Relaxed structures: InB3N4

In InB3N4 at 3 GPa, every In atom was replaced by Sc or Ga. Each began in the structure of InB3N4, and the atoms and the lattice relaxed at 3 GPa within its symmetry.

InB3N4 (Imm2), at 3 GPa, relaxed in r2SCAN+rVV10 (VASP):
{"group": "Imm2", "cell": {"a": 2.674, "b": 12.346, "c": 5.087}, "sites": [["B", "2b", 0, 0.5, 0.0183], ["B", "4d", 0, 0.251, 0.9893], ["In", "2a", 0, 0, 0.0371], ["N", "2a", 0, 0, 0.4047], ["N", "2b", 0, 0.5, 0.2785], ["N", "4d", 0, 0.2523, 0.6414]]}

InB3N4 (Imm2), at 3 GPa, relaxed in LDA (SIESTA):
{"group": "Imm2", "cell": {"a": 2.683, "b": 11.837, "c": 5.043}, "sites": [["B", "2b", 0, 0.5, 0.0138], ["B", "4d", 0, 0.2511, 0.9879], ["In", "2a", 0, 0, 0.035], ["N", "2a", 0, 0, 0.4037], ["N", "2b", 0, 0.5, 0.2777], ["N", "4d", 0, 0.2523, 0.647]]}

ScB3N4 (Imm2), at 3 GPa, relaxed in r2SCAN+rVV10 (VASP):
{"group": "Imm2", "cell": {"a": 2.64, "b": 11.685, "c": 5.081}, "sites": [["B", "2b", 0, 0.5, 0.9627], ["B", "4d", 0, 0.251, 0.0306], ["N", "2a", 0, 0, 0.5782], ["N", "2b", 0, 0.5, 0.6953], ["N", "4d", 0, 0.2558, 0.3766], ["Sc", "2a", 0, 0, 0.9495]]}

ScB3N4 (Imm2), at 3 GPa, relaxed in rev-vdW-DF2 (VASP):
{"group": "Imm2", "cell": {"a": 2.652, "b": 11.545, "c": 5.078}, "sites": [["B", "2b", 0, 0.5, 0.0343], ["B", "4d", 0, 0.2509, 0.971], ["N", "2a", 0, 0, 0.4204], ["N", "2b", 0, 0.5, 0.3027], ["N", "4d", 0, 0.2559, 0.626], ["Sc", "2a", 0, 0, 0.0486]]}

ScB3N4 (Imm2), at 3 GPa, relaxed in LDA (SIESTA):
{"group": "Imm2", "cell": {"a": 2.645, "b": 11.126, "c": 5.01}, "sites": [["B", "2b", 0, 0.5, 0.97], ["B", "4d", 0, 0.2515, 0.0292], ["N", "2a", 0, 0, 0.5826], ["N", "2b", 0, 0.5, 0.6983], ["N", "4d", 0, 0.2565, 0.3684], ["Sc", "2a", 0, 0, 0.954]]}

GaB3N4 (Imm2), at 3 GPa, relaxed in LDA (SIESTA):
{"group": "Imm2", "cell": {"a": 2.64, "b": 11.978, "c": 4.721}, "sites": [["B", "2b", 0, 0.5, 0.0121], ["B", "4d", 0, 0.2508, 0.9867], ["Ga", "2a", 0, 0, 0.0229], ["N", "2a", 0, 0, 0.3852], ["N", "2b", 0, 0.5, 0.2992], ["N", "4d", 0, 0.2514, 0.6536]]}
